Trigonal Ag5CoF8 from first principles

The starting structure is that of Li5CuF8 (R-3m), with Cu replaced by Co, and Li replaced by Ag.

VASP relaxed the atoms and the lattice in PBE+U, with PBE PAW potentials (F, Co, Ag), a 520 eV cutoff, Gaussian smearing of 0.05 eV, U = 3.32 eV on Co d and 4×4×4 k-points along the computed cell's own vectors. r2SCAN was run once at that geometry, with no U, from the same starting spins. The spins are collinear and spin–orbit coupling is left out, so no moment has an orbital part. An atom's moment is the part within a sphere round it, so the atoms' moments needn't add up to the cell's. In a test, such moments on V to Ni lay typically 0.2 to 0.4 μB from measured ordered moments. In a test, a search of spin orders like the one below ended with antiparallel spins for three in four known antiferromagnets, and with parallel ones for seven in eight ferromagnets.

Computing times, on virtual CPUs of a shared Intel Xeon server
Method | k-points | Work | Runs | Total CPU time
PBE+U (VASP) | 4×4×4 | 1 cell of 14 atoms, relaxed | 18 | 17 h
r2SCAN (VASP) | 4×4×4 | 1 cell of 14 atoms, fixed geometry | 1 | 68 min
A total includes any relaxation, mostly from another method's geometry, and further runs for band edges, spin states, other properties or references, whose cells and meshes can differ.

A machine-learned potential finds that the relaxed structure, once disturbed, distorts and gains about 11 meV per atom or more. In a metal, r2SCAN tends to overstate moments. The PBE+U formation energy is against the pure elements, each relaxed by the same method but with no U on Co. It includes the fitted corrections of Wang et al. (2021) that the Materials Project uses: −0.462 eV for each F and −1.638 eV for each Co. In a test on known compounds, such values lay typically 0.05 eV per atom from measured enthalpies, and over 0.18 in one case of ten. It doesn't show whether the crystal is stable against other compounds.

The crystal is trigonal, R-3m (No. 166, hexagonal axes), with a = 6.843 Å, c = 17.338 Å. These and the sites are of the conventional cell, and the computed one has 14 atoms.

Element | Site | Position | Spin moment in PBE+U (μB) | Spin moment in r2SCAN (μB)
F | 18h | 0.1938, 0.3876, 0.0966 | 0.05 | 0.08
F | 6c | 0, 0, 0.2672 | 0.08 | 0.05
Co | 3b | 0, 0, 1/2 | 2.88 | 3.01
Ag | 6c | 0, 0, 0.1295 | 0.04 | 0.02
Ag | 9e | 0, 1/2, 0 | 0.17 | 0.11

Net spin moment of the 14-atom cell: PBE+U gives 4.00 μB, r2SCAN gives 4.00 μB
Formation energy: PBE+U gives −1.481 eV/atom
Volume: PBE+U gives 16.74 Å³ per atom

In PBE+U the state given has parallel spins, and no gap or one of under 0.1 eV. Its spins started with sizes of 4 μB on Co. The crystal was first relaxed from a start with parallel spins, and two other patterns of signs were then tried at that geometry. The first state is the one given. The nearest other had antiparallel spins that cancel, and lay 4 meV per atom of Co above it. So small a difference leaves the true order open. The same was done from low starting moments on Co, which ended 27 meV per atom higher, with no moment on Co. The relaxation kept the symmetry of the atoms and their starting spins. Any distortions of under 0.02 Å were then averaged out.